Relaxed structures: SnSi2CGe2

Shear strain was applied to SnSi2CGe2 between [001] and [010]. The strain is the decrease of the right angle between them, in hundredths of a radian. Indices refer to the conventional cell of the ordered crystal (Cm). Only the atoms relaxed in the strained cells.

SnSi2CGe2 (Cm), relaxed in PBE (VASP):
{"group": "Cm", "cell": {"a": 12.679, "b": 3.681, "c": 5.454, "beta": 114.59}, "sites": [["C", "2a", 0.0154, 0.5, 0.7837], ["Ge", "2a", 0.1473, 0, 0.4119], ["Ge", "2a", 0.3357, 0.5, 0.0347], ["Si", "2a", 0.007, 0, 0.9464], ["Si", "2a", 0.1411, 0.5, 0.6796], ["Sn", "2a", 0.3535, 0, 0.3938]]}

SnSi2CGe2 (Cm), relaxed in LDA (CP2K):
{"group": "Cm", "cell": {"a": 12.41, "b": 3.604, "c": 5.322, "beta": 114.51}, "sites": [["C", "2a", 0.014, 0.5, 0.7808], ["Ge", "2a", 0.1491, 0, 0.4118], ["Ge", "2a", 0.3357, 0.5, 0.0387], ["Si", "2a", 0.0064, 0, 0.9479], ["Si", "2a", 0.1419, 0.5, 0.6798], ["Sn", "2a", 0.353, 0, 0.3909]]}

SnSi2CGe2 (Cm), +1.12% shear strain between [001] and [010], relaxed in PBE (VASP):
6
Lattice="-2.8046 1.825 5.7646 -2.8252 -1.8565 5.7646 5.4534 0.0305 -0.0009" pbc="T T T"
Ge 1.056 0.003 1.894
Si 0.147 0.003 4.138
C 1.378 0.01 5.586
Sn 0.105 -0.014 7.453
Ge -4.161 -0.012 9.83
Si -0.505 -0.001 11.448

SnSi2CGe2 (Cm), +2.25% shear strain between [001] and [010], relaxed in PBE (VASP):
6
Lattice="-2.7942 1.8091 5.7646 -2.8356 -1.8724 5.7646 5.4534 0.0613 -0.0009" pbc="T T T"
Ge 1.056 0.007 1.895
Si 0.147 0.005 4.138
C 1.378 0.02 5.586
Sn 0.106 -0.028 7.452
Ge -4.161 -0.024 9.83
Si -0.505 -0.002 11.448

SnSi2CGe2 (Cm), +2.25% shear strain between [001] and [010], relaxed in LDA (CP2K):
6
Lattice="-2.7268 1.7711 5.6468 -2.7673 -1.833 5.6468 5.3218 0.06 -0.001" pbc="T T T"
Ge 1.052 0.009 1.855
Si 0.14 0.005 4.044
C 1.336 0.018 5.488
Sn 0.091 -0.024 7.306
Ge -4.071 -0.023 9.61
Si -0.482 -0.006 11.221

SnSi2CGe2 (Cm), +3.38% shear strain between [001] and [010], relaxed in PBE (VASP):
6
Lattice="-2.7837 1.7932 5.7646 -2.846 -1.8883 5.7646 5.4534 0.0921 -0.0009" pbc="T T T"
Ge 1.056 0.007 1.895
Si 0.147 0.01 4.138
C 1.377 0.032 5.586
Sn 0.107 -0.046 7.452
Ge -4.162 -0.034 9.829
Si -0.505 -0.002 11.448

SnSi2CGe2 (Cm), +3.38% shear strain between [001] and [010], relaxed in r2SCAN (VASP):
6
Lattice="-2.7469 1.7956 5.7154 -2.8084 -1.8908 5.7154 5.3872 0.0922 0.0019" pbc="T T T"
Ge 1.064 0.01 1.883
Si 0.143 0.007 4.099
C 1.357 0.024 5.549
Sn 0.085 -0.042 7.395
Ge -4.107 -0.038 9.727
Si -0.476 0.006 11.361

SnSi2CGe2 (Cm), +3.38% shear strain between [001] and [010], relaxed in LDA (CP2K):
6
Lattice="-2.7167 1.7556 5.6468 -2.7774 -1.8486 5.6468 5.3218 0.0901 -0.001" pbc="T T T"
Ge 1.052 0.016 1.856
Si 0.14 0.006 4.044
C 1.336 0.027 5.487
Sn 0.092 -0.035 7.306
Ge -4.071 -0.037 9.61
Si -0.482 -0.009 11.221
